Relaxed structures: Mg3Ir2RhGa3

In Mg3Ir2RhGa3, every Ga atom was replaced by Al, Si or Sn. Each began in the structure of Mg3Ir2RhGa3, and the atoms and the lattice relaxed within its symmetry.

Mg3Ir2RhGa3 (P-62m), relaxed in SG4 (VASP):
{"group": "P-62m", "cell": {"a": 7.27, "c": 3.006}, "sites": [["Ga", "3g", 0, 0.2902, 0.5], ["Ir", "2d", "1/3", "2/3", 0.5], ["Mg", "3f", 0, 0.622, 0], ["Rh", "1a", 0, 0, 0]]}

Mg3Ir2RhGa3 (P-62m), relaxed in LDA (VASP):
{"group": "P-62m", "cell": {"a": 7.194, "c": 3.004}, "sites": [["Ga", "3g", 0, 0.2889, 0.5], ["Ir", "2d", "1/3", "2/3", 0.5], ["Mg", "3f", 0, 0.621, 0], ["Rh", "1a", 0, 0, 0]]}

Mg3Ir2RhGa3 (P-62m), relaxed in r2SCAN+SOC (our DFT code):
{"group": "P-62m", "cell": {"a": 7.256, "c": 3.053}, "sites": [["Ga", "3g", 0, 0.2892, 0.5], ["Ir", "2d", "1/3", "2/3", 0.5], ["Mg", "3f", 0, 0.6205, 0], ["Rh", "1a", 0, 0, 0]]}

Mg3Ir2RhGa3 (P-62m), relaxed in HSE06 (our DFT code):
{"group": "P-62m", "cell": {"a": 7.27, "c": 3.039}, "sites": [["Ga", "3g", 0, 0.2893, 0.5], ["Ir", "2d", "1/3", "2/3", 0.5], ["Mg", "3f", 0, 0.6203, 0], ["Rh", "1a", 0, 0, 0]]}

Mg3Ir2RhGa3 (P-62m), relaxed in HSE12s+SOC (our DFT code):
{"group": "P-62m", "cell": {"a": 7.257, "c": 3.036}, "sites": [["Ga", "3g", 0, 0.2891, 0.5], ["Ir", "2d", "1/3", "2/3", 0.5], ["Mg", "3f", 0, 0.6203, 0], ["Rh", "1a", 0, 0, 0]]}

Mg3Ir2RhGa3 (P-62m), relaxed in vdW-DF-cx (SIESTA):
{"group": "P-62m", "cell": {"a": 7.311, "c": 3.052}, "sites": [["Ga", "3g", 0, 0.2887, 0.5], ["Ir", "2d", "1/3", "2/3", 0.5], ["Mg", "3f", 0, 0.6205, 0], ["Rh", "1a", 0, 0, 0]]}

Mg3Ir2RhAl3 (P-62m), relaxed in PBEsol (our DFT code):
{"group": "P-62m", "cell": {"a": 7.258, "c": 3.025}, "sites": [["Al", "3g", 0, 0.2864, 0.5], ["Ir", "2d", "1/3", "2/3", 0.5], ["Mg", "3f", 0, 0.6194, 0], ["Rh", "1a", 0, 0, 0]]}

Mg3Ir2RhAl3 (P-62m), relaxed in SG4 (VASP):
{"group": "P-62m", "cell": {"a": 7.27, "c": 3.011}, "sites": [["Al", "3g", 0, 0.2871, 0.5], ["Ir", "2d", "1/3", "2/3", 0.5], ["Mg", "3f", 0, 0.6202, 0], ["Rh", "1a", 0, 0, 0]]}

Mg3Ir2RhAl3 (P-62m), relaxed in LDA (VASP):
{"group": "P-62m", "cell": {"a": 7.204, "c": 3.01}, "sites": [["Al", "3g", 0, 0.2858, 0.5], ["Ir", "2d", "1/3", "2/3", 0.5], ["Mg", "3f", 0, 0.6192, 0], ["Rh", "1a", 0, 0, 0]]}

Mg3Ir2RhAl3 (P-62m), relaxed in r2SCAN+SOC (our DFT code):
{"group": "P-62m", "cell": {"a": 7.259, "c": 3.041}, "sites": [["Al", "3g", 0, 0.2865, 0.5], ["Ir", "2d", "1/3", "2/3", 0.5], ["Mg", "3f", 0, 0.6192, 0], ["Rh", "1a", 0, 0, 0]]}

Mg3Ir2RhAl3 (P-62m), relaxed in HSE06 (our DFT code):
{"group": "P-62m", "cell": {"a": 7.247, "c": 3.044}, "sites": [["Al", "3g", 0, 0.2858, 0.5], ["Ir", "2d", "1/3", "2/3", 0.5], ["Mg", "3f", 0, 0.6182, 0], ["Rh", "1a", 0, 0, 0]]}

Mg3Ir2RhAl3 (P-62m), relaxed in HSE12s+SOC (our DFT code):
{"group": "P-62m", "cell": {"a": 7.233, "c": 3.037}, "sites": [["Al", "3g", 0, 0.2854, 0.5], ["Ir", "2d", "1/3", "2/3", 0.5], ["Mg", "3f", 0, 0.6181, 0], ["Rh", "1a", 0, 0, 0]]}

Mg3Ir2RhSi3 (P-62m), relaxed in PBEsol (our DFT code):
{"group": "P-62m", "cell": {"a": 7.021, "c": 3.068}, "sites": [["Ir", "2d", "1/3", "2/3", 0.5], ["Mg", "3f", 0, 0.6231, 0], ["Rh", "1a", 0, 0, 0], ["Si", "3g", 0, 0.2881, 0.5]]}

Mg3Ir2RhSi3 (P-62m), relaxed in SG4 (VASP):
{"group": "P-62m", "cell": {"a": 7.038, "c": 3.038}, "sites": [["Ir", "2d", "1/3", "2/3", 0.5], ["Mg", "3f", 0, 0.6242, 0], ["Rh", "1a", 0, 0, 0], ["Si", "3g", 0, 0.2893, 0.5]]}

Mg3Ir2RhSi3 (P-62m), relaxed in LDA (VASP):
{"group": "P-62m", "cell": {"a": 6.981, "c": 3.057}, "sites": [["Ir", "2d", "1/3", "2/3", 0.5], ["Mg", "3f", 0, 0.6227, 0], ["Rh", "1a", 0, 0, 0], ["Si", "3g", 0, 0.2873, 0.5]]}

Mg3Ir2RhSi3 (P-62m), relaxed in r2SCAN+SOC (our DFT code):
{"group": "P-62m", "cell": {"a": 7.021, "c": 3.096}, "sites": [["Ir", "2d", "1/3", "2/3", 0.5], ["Mg", "3f", 0, 0.6233, 0], ["Rh", "1a", 0, 0, 0], ["Si", "3g", 0, 0.2886, 0.5]]}

Mg3Ir2RhSi3 (P-62m), relaxed in HSE06 (our DFT code):
{"group": "P-62m", "cell": {"a": 7.043, "c": 3.037}, "sites": [["Ir", "2d", "1/3", "2/3", 0.5], ["Mg", "3f", 0, 0.6248, 0], ["Rh", "1a", 0, 0, 0], ["Si", "3g", 0, 0.29, 0.5]]}

Mg3Ir2RhSi3 (P-62m), relaxed in HSE12s+SOC (our DFT code):
{"group": "P-62m", "cell": {"a": 7.025, "c": 3.034}, "sites": [["Ir", "2d", "1/3", "2/3", 0.5], ["Mg", "3f", 0, 0.6249, 0], ["Rh", "1a", 0, 0, 0], ["Si", "3g", 0, 0.2899, 0.5]]}

Mg3Ir2RhSn3 (P-62m), relaxed in SG4 (VASP):
{"group": "P-62m", "cell": {"a": 7.54, "c": 3.214}, "sites": [["Ir", "2d", "1/3", "2/3", 0.5], ["Mg", "3f", 0, 0.6163, 0], ["Rh", "1a", 0, 0, 0], ["Sn", "3g", 0, 0.286, 0.5]]}

Mg3Ir2RhSn3 (P-62m), relaxed in LDA (VASP):
{"group": "P-62m", "cell": {"a": 7.468, "c": 3.231}, "sites": [["Ir", "2d", "1/3", "2/3", 0.5], ["Mg", "3f", 0, 0.6145, 0], ["Rh", "1a", 0, 0, 0], ["Sn", "3g", 0, 0.284, 0.5]]}

Mg3Ir2RhSn3 (P-62m), relaxed in r2SCAN+SOC (our DFT code):
{"group": "P-62m", "cell": {"a": 7.537, "c": 3.27}, "sites": [["Ir", "2d", "1/3", "2/3", 0.5], ["Mg", "3f", 0, 0.6154, 0], ["Rh", "1a", 0, 0, 0], ["Sn", "3g", 0, 0.285, 0.5]]}

Mg3Ir2RhSn3 (P-62m), relaxed in HSE06 (our DFT code):
{"group": "P-62m", "cell": {"a": 7.552, "c": 3.218}, "sites": [["Ir", "2d", "1/3", "2/3", 0.5], ["Mg", "3f", 0, 0.616, 0], ["Rh", "1a", 0, 0, 0], ["Sn", "3g", 0, 0.2859, 0.5]]}

Mg3Ir2RhSn3 (P-62m), relaxed in HSE12s+SOC (our DFT code):
{"group": "P-62m", "cell": {"a": 7.533, "c": 3.22}, "sites": [["Ir", "2d", "1/3", "2/3", 0.5], ["Mg", "3f", 0, 0.6159, 0], ["Rh", "1a", 0, 0, 0], ["Sn", "3g", 0, 0.2854, 0.5]]}

Mg3Ir2RhSn3 (P-62m), relaxed in vdW-DF-cx (SIESTA):
{"group": "P-62m", "cell": {"a": 7.578, "c": 3.271}, "sites": [["Ir", "2d", "1/3", "2/3", 0.5], ["Mg", "3f", 0, 0.614, 0], ["Rh", "1a", 0, 0, 0], ["Sn", "3g", 0, 0.2837, 0.5]]}

Mg3Ir2RhSn3 (P-62m), held on the lattice of Mg3Ir2RhGa3, relaxed in r2SCAN (our DFT code):
{"group": "P-62m", "cell": {"a": 7.253, "c": 3.056}, "sites": [["Ir", "2d", "1/3", "2/3", 0.5], ["Mg", "3f", 0, 0.6196, 0], ["Rh", "1a", 0, 0, 0], ["Sn", "3g", 0, 0.2883, 0.5]]}

Mg3Ir2RhSn3 (P-62m), held on the lattice of Mg3Ir2RhGa3, relaxed in PBEsol (our DFT code):
{"group": "P-62m", "cell": {"a": 7.257, "c": 3.023}, "sites": [["Ir", "2d", "1/3", "2/3", 0.5], ["Mg", "3f", 0, 0.6204, 0], ["Rh", "1a", 0, 0, 0], ["Sn", "3g", 0, 0.289, 0.5]]}

Mg3Ir2RhSn3 (P-62m), held on the lattice of Mg3Ir2RhGa3, relaxed in SG4 (VASP):
{"group": "P-62m", "cell": {"a": 7.27, "c": 3.006}, "sites": [["Ir", "2d", "1/3", "2/3", 0.5], ["Mg", "3f", 0, 0.6212, 0], ["Rh", "1a", 0, 0, 0], ["Sn", "3g", 0, 0.2897, 0.5]]}

Mg3Ir2RhSn3 (P-62m), held on the lattice of Mg3Ir2RhGa3, relaxed in LDA (VASP):
{"group": "P-62m", "cell": {"a": 7.194, "c": 3.004}, "sites": [["Ir", "2d", "1/3", "2/3", 0.5], ["Mg", "3f", 0, 0.6198, 0], ["Rh", "1a", 0, 0, 0], ["Sn", "3g", 0, 0.2883, 0.5]]}

Mg3Ir2RhSn3 (P-62m), held on the lattice of Mg3Ir2RhGa3, relaxed in r2SCAN+SOC (our DFT code):
{"group": "P-62m", "cell": {"a": 7.255, "c": 3.053}, "sites": [["Ir", "2d", "1/3", "2/3", 0.5], ["Mg", "3f", 0, 0.6198, 0], ["Rh", "1a", 0, 0, 0], ["Sn", "3g", 0, 0.2885, 0.5]]}

Mg3Ir2RhSn3 (P-62m), held on the lattice of Mg3Ir2RhGa3, relaxed in HSE06 (our DFT code):
{"group": "P-62m", "cell": {"a": 7.27, "c": 3.039}, "sites": [["Ir", "2d", "1/3", "2/3", 0.5], ["Mg", "3f", 0, 0.6201, 0], ["Rh", "1a", 0, 0, 0], ["Sn", "3g", 0, 0.2886, 0.5]]}

Mg3Ir2RhSn3 (P-62m), held on the lattice of Mg3Ir2RhGa3, relaxed in HSE12s+SOC (our DFT code):
{"group": "P-62m", "cell": {"a": 7.256, "c": 3.036}, "sites": [["Ir", "2d", "1/3", "2/3", 0.5], ["Mg", "3f", 0, 0.62, 0], ["Rh", "1a", 0, 0, 0], ["Sn", "3g", 0, 0.2884, 0.5]]}
